Computed properties of TaF3Br (C2/m)

This crystal was built from TaCl3Br (C2/m) by replacing Cl by F.

The geometry is from r2SCAN+D3(BJ) (our DFT code, 500 eV cutoff) under symmetry constraints. Single-point runs followed with G0W0@HSE06 (VASP). Values from rVV10 (our DFT code) follow a separate relaxation.

Computing times, on virtual CPUs of a shared AMD EPYC server
Method | k-points | One run
r2SCAN+D3(BJ) (our DFT code) | 5×5×5 | 54 s on 1 CPU
rVV10 (our DFT code) | 5×5×5 | 38 s on 1 CPU
TASK (VASP) | 5×5×5 | not given
HSE06+D3(BJ) (our DFT code) | 3×3×3 | 44 s on 1 CPU
G0W0@HSE06 (VASP) | 2×2×2 | not given
evGW0@r2SCAN (VASP) | 2×2×2 | not given
One run is the wall time to compute the 10-atom cell from scratch, at fixed geometry with those k-points, plus any analysis of its bands, orbitals and charges, which differs between methods. Semilocal runs correct the energies, forces and stresses of HSE06+D3(BJ) (our DFT code) for a coarse k-mesh, and a single run's time leaves them out.

The G0W0@HSE06 gap is rough, as its basis and k-mesh aren't fully converged. The formation energy's elemental references include the Br2 molecule.

The crystal is monoclinic (C2/m). Its primitive cell in POSCAR format:
TaF3Br
1.0
5.6931 -3.1373 -0.398
5.6931 3.1373 -0.398
-5.4079 0 5.8566
F Br Ta
6 2 2
Direct
0.343 0.343 0.8712
0.657 0.657 0.1288
0.7962 0.3098 0.2836
0.2038 0.6902 0.7164
0.6902 0.2038 0.7164
0.3098 0.7962 0.2836
0.2584 0.2584 0.2084
0.7416 0.7416 0.7916
0.7671 0.2329 0
0.2329 0.7671 0

Ta has 2 Br at 2.54 and 4 F at 1.87 to 2.10 Å.

Property | r2SCAN+D3(BJ) | G0W0@HSE06 | rVV10
Band gap (eV) | 2.08 | 4.73 | 1.65
Formation energy (eV/atom) | −2.774 | n/a | −2.650
Volume per atom (Å³) | 19.57 | n/a | 19.51
Bulk modulus (GPa) | 17 | n/a | 19
Shear modulus (GPa) | 9 | n/a | 9
Highest TO phonon at Γ (cm⁻¹) | n/a | n/a | 633

In r2SCAN+D3(BJ) the gap is indirect; the valence edge is mainly Ta d; the conduction edge is mainly Ta d and F p. The self-consistent evGW0@r2SCAN in the program VASP gives a band gap of 4.76 eV.

At 0 K, rVV10 finds no imaginary vibration at the zone centre.